Relaxed structures: CrTi6C4Al

Biaxial strain was applied to CrTi6C4Al in the (0001) plane. Positive strain is tensile. The atoms and the rest of the lattice relaxed, so that the only stress is the imposed one.

CrTi6C4Al (P-6m2), spin-polarized, relaxed in r2SCAN (VASP):
{"group": "P-6m2", "cell": {"a": 3.063, "c": 18.674}, "sites": [["Al", "1b", 0, 0, 0.5], ["C", "2h", "1/3", "2/3", 0.181], ["C", "2i", "2/3", "1/3", 0.3195], ["Cr", "1a", 0, 0, 0], ["Ti", "2g", 0, 0, 0.25], ["Ti", "2h", "1/3", "2/3", 0.3775], ["Ti", "2i", "2/3", "1/3", 0.1215]]}

CrTi6C4Al (P-6m2), -0.5% biaxial strain in the (0001) plane, spin-polarized, relaxed in PBE (Quantum ESPRESSO):
{"group": "P-6m2", "cell": {"a": 3.043, "c": 18.579}, "sites": [["Al", "1b", 0, 0, 0.5], ["C", "2h", "1/3", "2/3", 0.1782], ["C", "2i", "2/3", "1/3", 0.3176], ["Cr", "1a", 0, 0, 0], ["Ti", "2g", 0, 0, 0.2474], ["Ti", "2h", "1/3", "2/3", 0.3761], ["Ti", "2i", "2/3", "1/3", 0.1174]]}

CrTi6C4Al (P-6m2), -0.5% biaxial strain in the (0001) plane, spin-polarized, relaxed in r2SCAN (VASP):
{"group": "P-6m2", "cell": {"a": 3.048, "c": 18.708}, "sites": [["Al", "1b", 0, 0, 0.5], ["C", "2h", "1/3", "2/3", 0.1809], ["C", "2i", "2/3", "1/3", 0.3194], ["Cr", "1a", 0, 0, 0], ["Ti", "2g", 0, 0, 0.2499], ["Ti", "2h", "1/3", "2/3", 0.3775], ["Ti", "2i", "2/3", "1/3", 0.1213]]}

CrTi6C4Al (P-6m2), +0.5% biaxial strain in the (0001) plane, spin-polarized, relaxed in PBE (Quantum ESPRESSO):
{"group": "P-6m2", "cell": {"a": 3.074, "c": 18.481}, "sites": [["Al", "1b", 0, 0, 0.5], ["C", "2h", "1/3", "2/3", 0.1779], ["C", "2i", "2/3", "1/3", 0.3176], ["Cr", "1a", 0, 0, 0], ["Ti", "2g", 0, 0, 0.2473], ["Ti", "2h", "1/3", "2/3", 0.3759], ["Ti", "2i", "2/3", "1/3", 0.1175]]}

CrTi6C4Al (P-6m2), +1% biaxial strain in the (0001) plane, spin-polarized, relaxed in PBE (Quantum ESPRESSO):
{"group": "P-6m2", "cell": {"a": 3.089, "c": 18.436}, "sites": [["Al", "1b", 0, 0, 0.5], ["C", "2h", "1/3", "2/3", 0.1778], ["C", "2i", "2/3", "1/3", 0.3176], ["Cr", "1a", 0, 0, 0], ["Ti", "2g", 0, 0, 0.2474], ["Ti", "2h", "1/3", "2/3", 0.3758], ["Ti", "2i", "2/3", "1/3", 0.1176]]}

CrTi6C4Al (P-6m2), +1% biaxial strain in the (0001) plane, spin-polarized, relaxed in r2SCAN (VASP):
{"group": "P-6m2", "cell": {"a": 3.094, "c": 18.601}, "sites": [["Al", "1b", 0, 0, 0.5], ["C", "2h", "1/3", "2/3", 0.181], ["C", "2i", "2/3", "1/3", 0.3197], ["Cr", "1a", 0, 0, 0], ["Ti", "2g", 0, 0, 0.2502], ["Ti", "2h", "1/3", "2/3", 0.3774], ["Ti", "2i", "2/3", "1/3", 0.122]]}

CrTi6C4Al (P-6m2), +1% biaxial strain in the (0001) plane, other dimensions held, spin-polarized, relaxed in PBE (Quantum ESPRESSO):
{"group": "P-6m2", "cell": {"a": 3.089, "c": 18.53}, "sites": [["Al", "1b", 0, 0, 0.5], ["C", "2h", "1/3", "2/3", 0.1782], ["C", "2i", "2/3", "1/3", 0.3177], ["Cr", "1a", 0, 0, 0], ["Ti", "2g", 0, 0, 0.2476], ["Ti", "2h", "1/3", "2/3", 0.3756], ["Ti", "2i", "2/3", "1/3", 0.1183]]}
